Relaxed structures: Ba3EuTi4O10

In Ba3EuTi4O10, every Eu atom was replaced by Ca or Sr. Each began in the structure of Ba3EuTi4O10, and the atoms and the lattice relaxed within its symmetry.

Ba3EuTi4O10 (I4/mmm), spin-polarized, relaxed in HSE06:
{"group": "I4/mmm", "cell": {"a": 5.56, "c": 16.3}, "sites": [["Ba", "2b", 0, 0, 0.5], ["Ba", "4e", 0, 0, 0.2504], ["Eu", "2a", 0, 0, 0], ["O", "4c", 0, 0.5, 0], ["O", "16m", 0.2482, 0.2482, 0.126], ["Ti", "8g", 0, 0.5, 0.1185]]}

Ba3EuTi4O10 (I4/mmm), spin-polarized, relaxed in HISS:
{"group": "I4/mmm", "cell": {"a": 5.559, "c": 16.23}, "sites": [["Ba", "2b", 0, 0, 0.5], ["Ba", "4e", 0, 0, 0.251], ["Eu", "2a", 0, 0, 0], ["O", "4c", 0, 0.5, 0], ["O", "16m", 0.2475, 0.2475, 0.1264], ["Ti", "8g", 0, 0.5, 0.1178]]}

Ba3CaTi4O10 (I4/mmm), spin-polarized, relaxed in r2SCAN:
{"group": "I4/mmm", "cell": {"a": 5.571, "c": 16.249}, "sites": [["Ba", "2b", 0, 0, 0.5], ["Ba", "4e", 0, 0, 0.2497], ["Ca", "2a", 0, 0, 0], ["O", "4c", 0, 0.5, 0], ["O", "16m", 0.2475, 0.2475, 0.1257], ["Ti", "8g", 0, 0.5, 0.1183]]}

Ba3CaTi4O10 (I4/mmm), spin-polarized, relaxed in HSE06:
{"group": "I4/mmm", "cell": {"a": 5.545, "c": 16.239}, "sites": [["Ba", "2b", 0, 0, 0.5], ["Ba", "4e", 0, 0, 0.2497], ["Ca", "2a", 0, 0, 0], ["O", "4c", 0, 0.5, 0], ["O", "16m", 0.2475, 0.2475, 0.1251], ["Ti", "8g", 0, 0.5, 0.118]]}

Ba3CaTi4O10 (I4/mmm), spin-polarized, relaxed in HISS:
{"group": "I4/mmm", "cell": {"a": 5.54, "c": 16.182}, "sites": [["Ba", "2b", 0, 0, 0.5], ["Ba", "4e", 0, 0, 0.2507], ["Ca", "2a", 0, 0, 0], ["O", "4c", 0, 0.5, 0], ["O", "16m", 0.2467, 0.2467, 0.1254], ["Ti", "8g", 0, 0.5, 0.1176]]}

Ba3SrTi4O10 (I4/mmm), spin-polarized, relaxed in r2SCAN:
{"group": "I4/mmm", "cell": {"a": 5.59, "c": 16.29}, "sites": [["Ba", "2b", 0, 0, 0.5], ["Ba", "4e", 0, 0, 0.2499], ["O", "4c", 0, 0.5, 0], ["O", "16m", 0.2484, 0.2484, 0.1267], ["Sr", "2a", 0, 0, 0], ["Ti", "8g", 0, 0.5, 0.1188]]}

Ba3SrTi4O10 (I4/mmm), spin-polarized, relaxed in HSE06:
{"group": "I4/mmm", "cell": {"a": 5.563, "c": 16.282}, "sites": [["Ba", "2b", 0, 0, 0.5], ["Ba", "4e", 0, 0, 0.2499], ["O", "4c", 0, 0.5, 0], ["O", "16m", 0.2484, 0.2484, 0.1261], ["Sr", "2a", 0, 0, 0], ["Ti", "8g", 0, 0.5, 0.1185]]}

Ba3SrTi4O10 (I4/mmm), spin-polarized, relaxed in HISS:
{"group": "I4/mmm", "cell": {"a": 5.556, "c": 16.224}, "sites": [["Ba", "2b", 0, 0, 0.5], ["Ba", "4e", 0, 0, 0.251], ["O", "4c", 0, 0.5, 0], ["O", "16m", 0.2476, 0.2476, 0.1263], ["Sr", "2a", 0, 0, 0], ["Ti", "8g", 0, 0.5, 0.118]]}

Ba3CaTi4O10 (I4/mmm), held on the lattice of Ba3EuTi4O10, relaxed in PBEsol:
{"group": "I4/mmm", "cell": {"a": 5.56, "c": 16.007}, "sites": [["Ba", "2b", 0, 0, 0.5], ["Ba", "4e", 0, 0, 0.2499], ["Ca", "2a", 0, 0, 0], ["O", "4c", 0, 0.5, 0], ["O", "16m", 0.2477, 0.2477, 0.1266], ["Ti", "8g", 0, 0.5, 0.1194]]}

Ba3CaTi4O10 (I4/mmm), held on the lattice of Ba3EuTi4O10, relaxed in r2SCAN:
{"group": "I4/mmm", "cell": {"a": 5.587, "c": 16.266}, "sites": [["Ba", "2b", 0, 0, 0.5], ["Ba", "4e", 0, 0, 0.2498], ["Ca", "2a", 0, 0, 0], ["O", "4c", 0, 0.5, 0], ["O", "16m", 0.2475, 0.2475, 0.1255], ["Ti", "8g", 0, 0.5, 0.1184]]}

Ba3CaTi4O10 (I4/mmm), held on the lattice of Ba3EuTi4O10, relaxed in HSE06:
{"group": "I4/mmm", "cell": {"a": 5.56, "c": 16.302}, "sites": [["Ba", "2b", 0, 0, 0.5], ["Ba", "4e", 0, 0, 0.2498], ["Ca", "2a", 0, 0, 0], ["O", "4c", 0, 0.5, 0], ["O", "16m", 0.2476, 0.2476, 0.1247], ["Ti", "8g", 0, 0.5, 0.1188]]}

Ba3CaTi4O10 (I4/mmm), held on the lattice of Ba3EuTi4O10, relaxed in HISS:
{"group": "I4/mmm", "cell": {"a": 5.559, "c": 16.23}, "sites": [["Ba", "2b", 0, 0, 0.5], ["Ba", "4e", 0, 0, 0.2497], ["Ca", "2a", 0, 0, 0], ["O", "4c", 0, 0.5, 0], ["O", "16m", 0.2475, 0.2475, 0.1248], ["Ti", "8g", 0, 0.5, 0.1196]]}
